Relaxed structures: Hf3Nb2C5

Hydrostatic pressure was applied to Hf3Nb2C5. The atoms and the lattice relaxed at each pressure.

Hf3Nb2C5 (R-3m), at 2.5 GPa, relaxed in r2SCAN:
{"group": "R-3m", "cell": {"a": 3.221, "c": 39.521}, "sites": [["C", "3b", 0, 0, 0.5], ["C", "6c", 0, 0, 0.0986], ["C", "6c", 0, 0, 0.2993], ["Hf", "3a", 0, 0, 0], ["Hf", "6c", 0, 0, 0.2005], ["Nb", "6c", 0, 0, 0.3997]]}

Hf3Nb2C5 (R-3m), at 2.5 GPa, relaxed in PBEsol:
{"group": "R-3m", "cell": {"a": 3.199, "c": 39.249}, "sites": [["C", "3b", 0, 0, 0.5], ["C", "6c", 0, 0, 0.0985], ["C", "6c", 0, 0, 0.2992], ["Hf", "3a", 0, 0, 0], ["Hf", "6c", 0, 0, 0.2006], ["Nb", "6c", 0, 0, 0.3996]]}

Hf3Nb2C5 (R-3m), at 5 GPa, relaxed in r2SCAN:
{"group": "R-3m", "cell": {"a": 3.212, "c": 39.406}, "sites": [["C", "3b", 0, 0, 0.5], ["C", "6c", 0, 0, 0.0986], ["C", "6c", 0, 0, 0.2993], ["Hf", "3a", 0, 0, 0], ["Hf", "6c", 0, 0, 0.2005], ["Nb", "6c", 0, 0, 0.3997]]}

Hf3Nb2C5 (R-3m), at 5 GPa, relaxed in PBEsol:
{"group": "R-3m", "cell": {"a": 3.19, "c": 39.136}, "sites": [["C", "3b", 0, 0, 0.5], ["C", "6c", 0, 0, 0.0985], ["C", "6c", 0, 0, 0.2992], ["Hf", "3a", 0, 0, 0], ["Hf", "6c", 0, 0, 0.2006], ["Nb", "6c", 0, 0, 0.3996]]}

Hf3Nb2C5 (R-3m), at 10 GPa, relaxed in r2SCAN:
{"group": "R-3m", "cell": {"a": 3.194, "c": 39.189}, "sites": [["C", "3b", 0, 0, 0.5], ["C", "6c", 0, 0, 0.0986], ["C", "6c", 0, 0, 0.2993], ["Hf", "3a", 0, 0, 0], ["Hf", "6c", 0, 0, 0.2005], ["Nb", "6c", 0, 0, 0.3997]]}

Hf3Nb2C5 (R-3m), at 10 GPa, relaxed in PBEsol:
{"group": "R-3m", "cell": {"a": 3.172, "c": 38.924}, "sites": [["C", "3b", 0, 0, 0.5], ["C", "6c", 0, 0, 0.0985], ["C", "6c", 0, 0, 0.2992], ["Hf", "3a", 0, 0, 0], ["Hf", "6c", 0, 0, 0.2006], ["Nb", "6c", 0, 0, 0.3996]]}
